Relaxed structures: MgCdSe2

Films of MgCdSe2 with (10-10) faces were cut to different thicknesses. Each has the bulk's composition, and bare surfaces. Indices refer to the conventional cell of the ordered crystal (P63mc). The in-plane lattice was held at the bulk's, and all atoms relaxed.

The (10-10) surface of MgCdSe2 (P63mc), 3.7 Å film, relaxed in PBE (VASP):
8
Lattice="4.3156 0 0 0 14.0626 0 0 0 15.4914" pbc="T T F"
Se 0 1.274 6.372
Se 2.158 11.34 6.807
Cd 2.158 13.933 6.776
Mg 0 10.367 7.67
Mg 0 3.336 7.821
Se 2.158 4.309 8.684
Cd 2.158 6.902 8.715
Se 0 8.306 9.119

The (10-10) surface of MgCdSe2 (P63mc), 7.5 Å film, relaxed in PBE (VASP):
16
Lattice="4.3156 0 0 0 14.0626 0 0 0 19.2285" pbc="T T F"
Se 0 1.003 6.1
Cd 2.158 13.972 7.196
Mg 0 3.138 7.325
Se 2.158 11.369 7.559
Se 2.158 4.422 7.873
Cd 2.158 6.951 8.513
Mg 0 10.761 8.718
Se 0 8.152 9.287
Se 2.158 1.12 9.941
Mg 2.158 3.729 10.511
Cd 0 13.982 10.716
Se 0 11.453 11.355
Se 0 4.337 11.67
Mg 2.158 10.169 11.903
Cd 0 6.94 12.032
Se 2.158 8.034 13.129

The (10-10) surface of MgCdSe2 (P63mc), 11.2 Å film, relaxed in PBE (VASP):
24
Lattice="4.3156 0 0 0 14.0626 0 0 0 22.9656" pbc="T T F"
Se 0 0.895 6.11
Cd 2.158 13.887 7.255
Mg 0 3.001 7.351
Se 2.158 11.289 7.585
Se 2.158 4.335 7.893
Cd 2.158 6.891 8.417
Mg 0 10.881 8.834
Se 0 8.142 9.112
Se 2.158 1.033 9.976
Mg 2.158 3.568 10.465
Cd 0 0.154 11.269
Se 0 11.513 11.407
Se 0 4.481 11.559
Cd 0 7.185 11.697
Mg 2.158 10.6 12.501
Se 2.158 8.064 12.989
Se 0 1.11 13.853
Mg 0 3.849 14.132
Cd 2.158 13.922 14.548
Se 2.158 11.366 15.072
Se 2.158 4.258 15.381
Mg 0 10.032 15.615
Cd 2.158 6.856 15.711
Se 0 7.926 16.856
